Relaxed structures: In3Al2P3Sb2

In In3Al2P3Sb2, a fraction x of the In atoms was replaced by Ga. Every composition used one cell of 20 atoms with 6 of these sites, and the atoms and the lattice relaxed.

In3Al2P3Sb2 (Cm), relaxed in r2SCAN (VASP):
{"group": "Cm", "cell": {"a": 7.334, "b": 4.246, "c": 17.558, "beta": 97.92}, "sites": [["Al", "2a", 0.0989, 0.5, 0.7965], ["Al", "2a", 0.3992, 0, 0.1969], ["In", "2a", 0.2038, 0, 0.6115], ["In", "2a", 0.306, 0.5, 0.4181], ["In", "2a", 0.4934, 0.5, 0.9797], ["P", "2a", 0.144, 0.5, 0.9321], ["P", "2a", 0.2532, 0, 0.7596], ["P", "2a", 0.3545, 0.5, 0.564], ["Sb", "2a", 0.0475, 0, 0.1423], ["Sb", "2a", 0.4496, 0, 0.3492]]}

In3Al2P3Sb2 (Cm), relaxed in PBEsol (VASP):
{"group": "Cm", "cell": {"a": 7.288, "b": 4.244, "c": 17.49, "beta": 97.77}, "sites": [["Al", "2a", 0.1, 0.5, 0.8037], ["Al", "2a", 0.4012, 0, 0.2041], ["In", "2a", 0.0062, 0, 0.0216], ["In", "2a", 0.1933, 0, 0.5804], ["In", "2a", 0.2965, 0.5, 0.3879], ["P", "2a", 0.1461, 0, 0.435], ["P", "2a", 0.2468, 0.5, 0.2399], ["P", "2a", 0.3556, 0, 0.0679], ["Sb", "2a", 0.0519, 0.5, 0.6507], ["Sb", "2a", 0.4523, 0.5, 0.8588]]}

In3Al2P3Sb2 (Cm), relaxed in SG4 (VASP):
{"group": "Cm", "cell": {"a": 7.264, "b": 4.235, "c": 17.459, "beta": 97.75}, "sites": [["Al", "2a", 0.0986, 0.5, 0.7957], ["Al", "2a", 0.4003, 0, 0.1962], ["In", "2a", 0.2037, 0, 0.6126], ["In", "2a", 0.3072, 0.5, 0.4202], ["In", "2a", 0.4936, 0.5, 0.9778], ["P", "2a", 0.1441, 0.5, 0.9317], ["P", "2a", 0.2532, 0, 0.7606], ["P", "2a", 0.3539, 0.5, 0.5655], ["Sb", "2a", 0.0477, 0, 0.1408], ["Sb", "2a", 0.4477, 0, 0.3489]]}

In5GaAl4P6Sb4 (Cm), relaxed in PBEsol (VASP):
{"group": "Cm", "cell": {"a": 34.561, "b": 4.199, "c": 7.246, "beta": 94.11}, "sites": [["Al", "2a", 0.0999, 0.5, 0.1979], ["Al", "2a", 0.1006, 0, 0.7028], ["Al", "2a", 0.4031, 0.5, 0.2955], ["Al", "2a", 0.404, 0, 0.8066], ["Ga", "2a", 0.0119, 0, 0.0036], ["In", "2a", 0.0105, 0.5, 0.5032], ["In", "2a", 0.1927, 0, 0.3988], ["In", "2a", 0.1935, 0.5, 0.8968], ["In", "2a", 0.2898, 0, 0.0971], ["In", "2a", 0.2914, 0.5, 0.5969], ["P", "2a", 0.0312, 0.5, 0.1636], ["P", "2a", 0.0323, 0, 0.6911], ["P", "2a", 0.1182, 0, 0.3733], ["P", "2a", 0.1195, 0.5, 0.873], ["P", "2a", 0.217, 0, 0.073], ["P", "2a", 0.218, 0.5, 0.5719], ["Sb", "2a", 0.3263, 0.5, 0.2724], ["Sb", "2a", 0.3269, 0, 0.7786], ["Sb", "2a", 0.4292, 0, 0.4766], ["Sb", "2a", 0.4343, 0.5, 0.9772]]}

In5GaAl4P6Sb4 (Cm), relaxed in SG4 (VASP):
{"group": "Cm", "cell": {"a": 34.504, "b": 4.2, "c": 7.204, "beta": 94.19}, "sites": [["Al", "2a", 0.0959, 0.5, 0.1911], ["Al", "2a", 0.0968, 0, 0.7038], ["Al", "2a", 0.3995, 0.5, 0.2974], ["Al", "2a", 0.4002, 0, 0.8022], ["Ga", "2a", 0.4876, 0.5, 0.9955], ["In", "2a", 0.2087, 0, 0.4026], ["In", "2a", 0.2106, 0.5, 0.9022], ["In", "2a", 0.3067, 0, 0.1037], ["In", "2a", 0.3076, 0.5, 0.6011], ["In", "2a", 0.4894, 0, 0.4964], ["P", "2a", 0.2821, 0, 0.4292], ["P", "2a", 0.2833, 0.5, 0.9279], ["P", "2a", 0.3807, 0, 0.1277], ["P", "2a", 0.3821, 0.5, 0.6272], ["P", "2a", 0.4677, 0.5, 0.3089], ["P", "2a", 0.4687, 0, 0.8365], ["Sb", "2a", 0.0653, 0, 0.022], ["Sb", "2a", 0.0708, 0.5, 0.5224], ["Sb", "2a", 0.1728, 0.5, 0.2225], ["Sb", "2a", 0.1735, 0, 0.7298]]}

In3Ga3Al4P6Sb4 (Cm), relaxed in PBEsol (VASP):
{"group": "Cm", "cell": {"a": 33.955, "b": 4.128, "c": 7.175, "beta": 93.92}, "sites": [["Al", "2a", 0.0984, 0.5, 0.1985], ["Al", "2a", 0.1, 0, 0.7036], ["Al", "2a", 0.3966, 0.5, 0.2958], ["Al", "2a", 0.3975, 0, 0.804], ["Ga", "2a", 0.2096, 0, 0.3963], ["Ga", "2a", 0.3053, 0, 0.1051], ["Ga", "2a", 0.4888, 0.5, 0.9972], ["In", "2a", 0.2126, 0.5, 0.9083], ["In", "2a", 0.3043, 0.5, 0.5981], ["In", "2a", 0.4885, 0, 0.4982], ["P", "2a", 0.2792, 0, 0.4102], ["P", "2a", 0.2863, 0.5, 0.9429], ["P", "2a", 0.3755, 0, 0.128], ["P", "2a", 0.38, 0.5, 0.6258], ["P", "2a", 0.4662, 0.5, 0.3068], ["P", "2a", 0.4675, 0, 0.8388], ["Sb", "2a", 0.0677, 0, 0.0225], ["Sb", "2a", 0.0709, 0.5, 0.5256], ["Sb", "2a", 0.1768, 0.5, 0.2333], ["Sb", "2a", 0.1782, 0, 0.7111]]}

In3Ga3Al4P6Sb4 (Cm), relaxed in SG4 (VASP):
{"group": "Cm", "cell": {"a": 33.887, "b": 4.118, "c": 7.154, "beta": 93.92}, "sites": [["Al", "2a", 0.0983, 0.5, 0.1986], ["Al", "2a", 0.1001, 0, 0.7044], ["Al", "2a", 0.3966, 0.5, 0.2957], ["Al", "2a", 0.3973, 0, 0.8043], ["Ga", "2a", 0.2098, 0, 0.3956], ["Ga", "2a", 0.3055, 0, 0.1049], ["Ga", "2a", 0.4885, 0.5, 0.9969], ["In", "2a", 0.2131, 0.5, 0.9084], ["In", "2a", 0.3044, 0.5, 0.5976], ["In", "2a", 0.4882, 0, 0.4984], ["P", "2a", 0.2794, 0, 0.4096], ["P", "2a", 0.2868, 0.5, 0.9431], ["P", "2a", 0.3756, 0, 0.1283], ["P", "2a", 0.3802, 0.5, 0.6259], ["P", "2a", 0.4661, 0.5, 0.3065], ["P", "2a", 0.4673, 0, 0.8391], ["Sb", "2a", 0.0674, 0, 0.0227], ["Sb", "2a", 0.0708, 0.5, 0.5262], ["Sb", "2a", 0.1766, 0.5, 0.233], ["Sb", "2a", 0.1782, 0, 0.7109]]}

InGa5Al4P6Sb4 (Cm), relaxed in PBEsol (VASP):
{"group": "Cm", "cell": {"a": 33.486, "b": 4.08, "c": 7.066, "beta": 94.08}, "sites": [["Al", "2a", 0.0988, 0.5, 0.2013], ["Al", "2a", 0.1009, 0, 0.6998], ["Al", "2a", 0.3977, 0.5, 0.2977], ["Al", "2a", 0.3983, 0, 0.8014], ["Ga", "2a", 0.2096, 0, 0.3986], ["Ga", "2a", 0.211, 0.5, 0.9082], ["Ga", "2a", 0.3041, 0, 0.1018], ["Ga", "2a", 0.4884, 0, 0.4968], ["Ga", "2a", 0.4893, 0.5, 0.996], ["In", "2a", 0.3034, 0.5, 0.6015], ["P", "2a", 0.2794, 0, 0.4102], ["P", "2a", 0.2812, 0.5, 0.9421], ["P", "2a", 0.3756, 0, 0.1254], ["P", "2a", 0.3795, 0.5, 0.6267], ["P", "2a", 0.4688, 0.5, 0.3212], ["P", "2a", 0.4691, 0, 0.8249], ["Sb", "2a", 0.0681, 0.5, 0.5254], ["Sb", "2a", 0.0684, 0, 0.0205], ["Sb", "2a", 0.1778, 0.5, 0.2247], ["Sb", "2a", 0.1808, 0, 0.726]]}

InGa5Al4P6Sb4 (Cm), relaxed in SG4 (VASP):
{"group": "Cm", "cell": {"a": 33.41, "b": 4.087, "c": 7.009, "beta": 94.17}, "sites": [["Al", "2a", 0.1017, 0.5, 0.1987], ["Al", "2a", 0.1023, 0, 0.7027], ["Al", "2a", 0.3989, 0.5, 0.3036], ["Al", "2a", 0.4013, 0, 0.8014], ["Ga", "2a", 0.011, 0, 0.0048], ["Ga", "2a", 0.0121, 0.5, 0.5038], ["Ga", "2a", 0.1956, 0.5, 0.8981], ["Ga", "2a", 0.2888, 0, 0.0917], ["Ga", "2a", 0.2901, 0.5, 0.6023], ["In", "2a", 0.1964, 0, 0.398], ["P", "2a", 0.031, 0.5, 0.1751], ["P", "2a", 0.0313, 0, 0.679], ["P", "2a", 0.1203, 0, 0.3727], ["P", "2a", 0.1243, 0.5, 0.8742], ["P", "2a", 0.2186, 0, 0.056], ["P", "2a", 0.2204, 0.5, 0.5888], ["Sb", "2a", 0.3192, 0.5, 0.2712], ["Sb", "2a", 0.3223, 0, 0.772], ["Sb", "2a", 0.4319, 0.5, 0.981], ["Sb", "2a", 0.4323, 0, 0.4751]]}

Ga3Al2P3Sb2 (Cm), relaxed in r2SCAN (VASP):
{"group": "Cm", "cell": {"a": 7.01, "b": 4.064, "c": 16.793, "beta": 97.91}, "sites": [["Al", "2a", 0.0975, 0.5, 0.7927], ["Al", "2a", 0.4009, 0, 0.2011], ["Ga", "2a", 0.2016, 0, 0.6075], ["Ga", "2a", 0.3081, 0.5, 0.4229], ["Ga", "2a", 0.4935, 0.5, 0.9784], ["P", "2a", 0.1456, 0.5, 0.9351], ["P", "2a", 0.2498, 0, 0.7505], ["P", "2a", 0.3537, 0.5, 0.5641], ["Sb", "2a", 0.0459, 0, 0.1373], ["Sb", "2a", 0.4534, 0, 0.3605]]}

Ga3Al2P3Sb2 (Cm), relaxed in PBEsol (VASP):
{"group": "Cm", "cell": {"a": 6.976, "b": 4.065, "c": 16.755, "beta": 97.8}, "sites": [["Al", "2a", 0.0976, 0.5, 0.7988], ["Al", "2a", 0.4022, 0, 0.2076], ["Ga", "2a", 0.0068, 0, 0.0232], ["Ga", "2a", 0.1918, 0, 0.5757], ["Ga", "2a", 0.2982, 0.5, 0.3925], ["P", "2a", 0.1462, 0, 0.4348], ["P", "2a", 0.2502, 0.5, 0.2495], ["P", "2a", 0.3544, 0, 0.0648], ["Sb", "2a", 0.0486, 0.5, 0.6393], ["Sb", "2a", 0.454, 0.5, 0.8639]]}

Ga3Al2P3Sb2 (Cm), relaxed in SG4 (VASP):
{"group": "Cm", "cell": {"a": 6.953, "b": 4.054, "c": 16.719, "beta": 97.79}, "sites": [["Al", "2a", 0.0977, 0.5, 0.7923], ["Al", "2a", 0.4029, 0, 0.2013], ["Ga", "2a", 0.2018, 0, 0.6077], ["Ga", "2a", 0.3083, 0.5, 0.4249], ["Ga", "2a", 0.493, 0.5, 0.9761], ["P", "2a", 0.1454, 0.5, 0.935], ["P", "2a", 0.2497, 0, 0.7507], ["P", "2a", 0.3539, 0.5, 0.5657], ["Sb", "2a", 0.0461, 0, 0.1356], ["Sb", "2a", 0.4512, 0, 0.3607]]}
